Sr2PtTeO6 (I4/m)

The starting structure is that of Sr2NiTeO6 (I4/m), with Ni replaced by Pt.

The geometry is from PBE (VASP, 520 eV cutoff) under symmetry constraints. Values from the machine-learned potential SevenNet-l3i5 follow a separate relaxation.

Computing times, on virtual CPUs of a shared server
Method | k-points | One run
PBE (VASP) | 6×6×6 | 3.7 min on 2 CPUs
SevenNet-l3i5 | n/a | 1 s on 1 CPU
One run is the wall time to compute the 10-atom cell from scratch, at fixed geometry with those k-points, plus any analysis of its bands, orbitals and charges, which differs between methods.

A machine-learned potential finds that this structure, once disturbed, distorts and gains at least 12 meV per atom. Spin-orbit coupling is left out of the properties listed below, though the crystal holds Pt and Te.

The crystal is tetragonal (I4/m). Its primitive cell in fractional coordinates:
a, b, c = 5.84, 5.84, 5.84 Å; α, β, γ = 120.9°, 120.9°, 88.44°
O 0.7504 0.7504 0
O 0.2496 0.2496 0
O 0.6967 0.808 0.5047
O 0.3033 0.192 0.4953
O 0.808 0.3033 0.1114
O 0.192 0.6967 0.8886
Sr 0.25 0.75 0.5
Sr 0.75 0.25 0.5
Te 0.5 0.5 0
Pt 0 0 0

Sr has 8 O at 2.62 to 2.88 Å; Te has 6 O at 2.10 to 2.11 Å; Pt has 6 O at 2.07 to 2.09 Å.

Band gap (eV): PBE gives 0.14
Formation energy (eV/atom): PBE gives −1.658, SevenNet-l3i5 gives −1.632
Volume per atom (Å³): PBE gives 13.89, SevenNet-l3i5 gives 13.90

The PBE gap is so narrow that the bands may be crossed or inverted.

At 0 K, SevenNet-l3i5 finds it unstable, with imaginary vibration at the zone centre (down to 78i cm⁻¹).